Relaxed structures: GaAl2As3

In GaAl2As3, every As atom was replaced by P or Sb. Each began in the structure of GaAl2As3, and the atoms and the lattice relaxed within its symmetry.

GaAl2P3 (P3m1), held on the lattice of GaAl2As3, relaxed in PBE (VASP):
{"group": "P3m1", "cell": {"a": 4.058, "c": 9.932}, "sites": [["Al", "1b", "1/3", "2/3", 0.3334], ["Al", "1c", "2/3", "1/3", 0.6662], ["Ga", "1a", 0, 0, 0.0001], ["P", "1a", 0, 0, 0.2513], ["P", "1b", "1/3", "2/3", 0.5835], ["P", "1c", "2/3", "1/3", 0.9155]]}
